Computed properties of K3LuI6 (Fm-3m)

K3LuI6 was built from K3ErI6 (Fm-3m; itself made from K3PrI6 by substitution) by replacing Er by Lu.

How was it computed?
We optimised the atoms and lattice with plane-wave PBE in VASP, keeping the symmetry. We then ran r2SCAN+rVV10 (VASP) on the result. For comparison we relaxed it with the machine-learned potential PET-OMat-S.

Computing times, on virtual CPUs of a shared server
Method | k-points | One run
PBE (VASP) | 5×5×5 | 5.1 min on 8 CPUs
r2SCAN+rVV10 (VASP) | 5×5×5 | 11 min on 6 CPUs
HSE06 (VASP) | 3×3×3 | 8.8 min on 16 CPUs
PET-OMat-S | n/a | under 1 s on 1 CPU
One run is the wall time to compute the 10-atom cell from scratch, at fixed geometry with those k-points, plus any analysis of its bands, orbitals and charges, which differs between methods.

A machine-learned potential finds that this structure, once disturbed, distorts and gains at least 76 meV per atom. Spin-orbit coupling is left out of the properties listed below, though the crystal holds I. The formation energy's elemental references include the I2 molecule.

Where are the atoms?
The crystal is cubic (Fm-3m). Its primitive cell in POSCAR format:
K3LuI6
1.0
0 6.3141 6.3141
6.3141 0 6.3141
6.3141 6.3141 0
K I Lu
3 6 1
Direct
0.75 0.75 0.75
0.25 0.25 0.25
0.5 0.5 0.5
0.7653 0.2347 0.2347
0.2347 0.2347 0.7653
0.2347 0.7653 0.7653
0.2347 0.7653 0.2347
0.7653 0.2347 0.7653
0.7653 0.7653 0.2347
0 0 0

Lu has 6 I at 2.96 Å.

What does the calculation predict?
Band gap (eV): r2SCAN+rVV10 gives 3.70
Formation energy (eV/atom): PBE gives −1.482, PET-OMat-S gives −1.488
Volume per atom (Å³): PBE gives 50.35, PET-OMat-S gives 50.41
Harmonic-mean electron mass (m_e): r2SCAN+rVV10 gives 0.402

What is known of its stability?
At 0 K, PET-OMat-S finds it unstable, with imaginary vibration at the zone centre (down to 48i cm⁻¹).